Orthorhombic OsAu5 from first principles

OsAu5 was derived from FePt5 (Cmmm) by replacing Fe by Os, then replacing Pt by Au.

Our DFT code relaxed the cell in r2SCAN, with our DFT code's soft PAW datasets, plane waves to 500 eV, Gaussian smearing of 0.1 eV. A copy was also relaxed with the hybrid HSE06 (our DFT code) and PBEsol (our DFT code).

Computing times, on virtual CPUs of a shared AMD EPYC server
Method | k-points | One run
r2SCAN (our DFT code) | 9×9×9 | 80 s on 1 CPU
r2SCAN (VASP) | 9×9×9 | not given
PBEsol (our DFT code) | 9×9×9 | 55 s on 1 CPU
mBEEF (VASP) | 9×9×9 | not given
r2SCAN+rVV10 (our DFT code) | 9×9×9 | 64 s on 1 CPU
HSE06 (our DFT code) | 7×7×7 | 1.9 min on 6 CPUs
One run is the wall time to compute the 6-atom cell from scratch, at fixed geometry with those k-points, plus any analysis of its bands, orbitals and charges, which differs between methods.

HSE06 tends to make a metal's bands too wide and its moments too large, so a GGA is often nearer to measurement. The density of states is a broadened average over interpolated bands, and can be 20% or more from the value at the Fermi level itself.

The crystal is orthorhombic (Cmmm). Its primitive cell in JSON:
{"lattice_angstrom": [[2.118, -5.9962, 0.0], [2.118, 5.9962, 0.0], [0.0, 0.0, 3.9918]], "species": ["Os", "Au", "Au", "Au", "Au", "Au"], "fractional": [[0.0, 0.0, 0.0], [0.5, 0.5, 0.5], [0.666, 0.334, 0.0], [0.334, 0.666, 0.0], [0.8392, 0.1608, 0.5], [0.1608, 0.8392, 0.5]]}

Property | Method and value
Formation energy (eV/atom) | r2SCAN gives 0.460, HSE06 gives 0.518, PBEsol gives 0.427
Volume per atom (Å³) | r2SCAN gives 16.90, HSE06 gives 16.86, PBEsol gives 16.46
Bulk modulus (GPa) | HSE06 gives 174, PBEsol gives 202
Density of states at E_F (states/eV per atom) | r2SCAN gives 0.68, HSE06 gives 0.45, PBEsol gives 0.80
Shear modulus (GPa) | PBEsol gives 38
Debye temperature from elasticity (K) | PBEsol gives 183

It has no band gap in r2SCAN, and the states at the Fermi level are mainly Os d and Au d. It has none in HSE06 either.

At 0 K, r2SCAN finds no imaginary vibration at the zone centre. In r2SCAN it is unstable against its elements.